Crystal record: Ru2AgCoAl (I4mm)

Ru2AgCoAl was built from Ru2AgCuAl (I4mm; itself made from Ru2Al3 by substitution) by replacing Cu by Co.

Structure relaxed by PBE in the program VASP. Relaxed separately: the machine-learned potential SevenNet-l3i5.

Computing times, on virtual CPUs of a shared server
Method | k-points | One run
PBE (VASP) | 12×12×12 | 2.3 min on 4 CPUs
SevenNet-l3i5 | n/a | under 1 s on 1 CPU
One run is the wall time to compute the 5-atom cell from scratch, at fixed geometry with those k-points, plus any analysis of its bands, orbitals and charges, which differs between methods.

The density of states is a broadened average over interpolated bands, and can be 20% or more from the value at the Fermi level itself. In a related crystal, the spin moment per atom still moved on a denser k-mesh. The spins were started parallel, and another order may lie lower.

The crystal is tetragonal (I4mm). Its primitive cell in extended XYZ format, in Å:
5
Lattice="0 -2.8096 0 -2.8096 0 0 1.4048 -1.4048 -8.8538" pbc="T T T"
Al -1.405 -1.405 -5.17
Co 0 -2.81 -3.654
Ru 0 -2.81 -6.774
Ru -1.405 -1.405 -2.108
Ag 0 -2.81 -0.001

Formation energy (eV/atom): PBE gives 0.103, SevenNet-l3i5 gives −0.063
Spin moment per atom (μB): PBE gives 0.49
Volume per atom (Å³): PBE gives 13.98, SevenNet-l3i5 gives 14.15
Bulk modulus (GPa): SevenNet-l3i5 gives 173
Density of states at E_F (states/eV per atom): PBE gives 1.21

It has no band gap in PBE, and the states at the Fermi level are mainly Ru d and Co d. Local-orbital LDA in the program SIESTA disagrees on the spin moment per atom, giving 0.23 μB.

At 0 K, SevenNet-l3i5 finds no imaginary vibration in a supercell of 80 atoms. In PBE it is unstable against its elements.